Computed properties of ZnBi2O6 (P-31m)

The starting structure is a calculated one from the Alexandria database (agm002231988).

Method
We optimised the atoms and lattice with plane-wave HSE06, keeping the symmetry. For comparison we relaxed it with r2SCAN, the machine-learned potential MACE-MPA-0 and r2SCAN+D3(BJ).

Computing times, on virtual CPUs of a shared AMD EPYC server
Method | k-points | One run
HSE06 | 6×6×7 | 85 s on 4 CPUs
r2SCAN | 6×6×7 | 56 s on 1 CPU
r2SCAN+D3(BJ) | 6×6×7 | 36 s on 1 CPU
MACE-MPA-0 | n/a | under 1 s on 1 CPU
One run is the wall time to compute the 9-atom cell from scratch, at fixed geometry with those k-points, plus any analysis of its bands, orbitals and charges, which differs between methods.

Spin-orbit coupling is left out of the properties listed below, though the crystal holds Bi.

Structure
Trigonal, P-31m (No. 162), with a = 5.424 Å, c = 4.521 Å
O 6k (0, 0.3432, 0.244)
Zn 1b (0, 0, 1/2)
Bi 2c (1/3, 2/3, 0)

Properties
Property | Method and value
Band gap (eV) | HSE06 gives 1.42, r2SCAN gives 0.12, r2SCAN+D3(BJ) gives 0.15
Formation energy (eV/atom) | HSE06 gives −0.759, r2SCAN gives −0.937, MACE-MPA-0 gives −0.989, r2SCAN+D3(BJ) gives −0.976
Volume per atom (Å³) | HSE06 gives 12.80, r2SCAN gives 12.78, MACE-MPA-0 gives 13.52, r2SCAN+D3(BJ) gives 12.63
Bulk modulus (GPa) | MACE-MPA-0 gives 107
Shear modulus (GPa) | MACE-MPA-0 gives 30
Debye temperature from elasticity (K) | MACE-MPA-0 gives 276
Highest phonon at Γ (cm⁻¹) | MACE-MPA-0 gives 531

Experiment
A sample of this composition has been made, with a cell that fits P42/mnm (quoted by Rahman et al., 2016).

Stability
At 0 K, PBEsol in a DFT program finds no imaginary vibration at the zone centre.